Cs3Rb3Zn2HgTe3 (Imm2)

Cs3Rb3Zn2HgTe3 was modelled from CsRbHgTe (F-43m) by replacing 66.7% of the Hg by Zn in an ordered pattern.

The geometry is from r2SCAN (our DFT code, 500 eV cutoff) under symmetry constraints. Single-point runs followed with the hybrid HSE06 (our DFT code). Values from PBEsol (our DFT code) and the machine-learned potential PET-OMat-S follow a separate relaxation.

Computing times, on virtual CPUs of a shared AMD EPYC server
Method | k-points | One run
r2SCAN (our DFT code) | 4×4×4 | 2.8 min on 1 CPU
PBEsol (our DFT code) | 4×4×4 | 64 s on 1 CPU
r2SCAN+D3(BJ)-ATM (our DFT code) | 4×4×4 | 82 s on 2 CPUs
DD-r2SCANH (VASP) | 3×3×3 | not given
HSE06 (our DFT code) | 3×3×3 | 1.9 min on 2 CPUs
PET-OMat-S | n/a | under 1 s on 1 CPU
One run is the wall time to compute the 12-atom cell from scratch, at fixed geometry with those k-points, plus any analysis of its bands, orbitals and charges, which differs between methods. One run of DD-r2SCANH (VASP) leaves out the run for its permittivity.

Spin-orbit coupling is left out of the properties listed below, though the crystal holds Hg and Te.

data_Cs3Rb3Zn2HgTe3
_symmetry_space_group_name_H-M 'Imm2'
_symmetry_Int_Tables_number 44
_cell_length_a 6.233
_cell_length_b 18.696
_cell_length_c 8.817
_cell_angle_alpha 90
_cell_angle_beta 90
_cell_angle_gamma 90
loop_
_atom_site_label
_atom_site_fract_x
_atom_site_fract_y
_atom_site_fract_z
Rb1 0 0.1666 0.5
Rb2 0.5 0 0
Te1 0 0.3333 0.7497
Te2 0 0 0.7504
Cs1 0 0.167 0.9996
Cs2 0 0.5 0.0006
Zn1 0 0.3333 0.2505
Hg1 0 0 0.2494

Property | r2SCAN | HSE06 | PBEsol | PET-OMat-S
Band gap (eV) | 2.09 | 2.41 | 1.74 | n/a
Formation energy (eV/atom) | −0.732 | n/a | −0.562 | −0.626
Volume per atom (Å³) | 42.81 | n/a | 40.02 | 44.27
Long-wavelength refractive index | 2.38 | n/a | 2.59 | n/a

In r2SCAN the valence edge is mainly Te p.

At 0 K, r2SCAN finds a vibration that is very soft or unstable.